Computed properties of In3GaS4 (I422)

In3GaS4 was built from In3GaTe4 (I422; itself made from InTe by substitution) by replacing Te by S.

Method
VASP relaxed the cell in PBEsol, with PBE PAW potentials (S, Ga_d, In_d), a 450 eV cutoff, Gaussian smearing of 0.1 eV. A copy was also relaxed with the machine-learned potential PET-OMAD-S.

Computing times, on virtual CPUs of a shared server
Method | k-points | One run
PBEsol (VASP) | 7×7×7 | 3.2 min on 1 CPU
PET-OMAD-S | n/a | under 1 s on 1 CPU
One run is the wall time to compute the 8-atom cell from scratch, at fixed geometry with those k-points, plus any analysis of its bands, orbitals and charges, which differs between methods.

A machine-learned potential finds that this structure, once disturbed, distorts and gains at least 25 meV per atom. The formation energy's elemental references include the S8 molecule.

Structure
The crystal is tetragonal (I422). Its primitive cell in POSCAR format:
In3GaS4
1.0
-3.7658 3.7658 3.2501
3.7658 -3.7658 3.2501
3.7658 3.7658 -3.2501
Ga In S
1 3 4
Direct
0.5 0.5 0
0 0 0
0 0.5 0.5
0.5 0 0.5
0.427 0.927 0.854
0.927 0.073 0.5
0.573 0.427 0.5
0.073 0.573 0.146

Properties
Property | PBEsol | PET-OMAD-S
Formation energy (eV/atom) | −0.400 | −0.410
Volume per atom (Å³) | 23.05 | 22.94

It has no band gap in PBEsol.

Stability
At 0 K, PET-OMAD-S finds it unstable, with imaginary vibration at the zone centre (down to 59i cm⁻¹).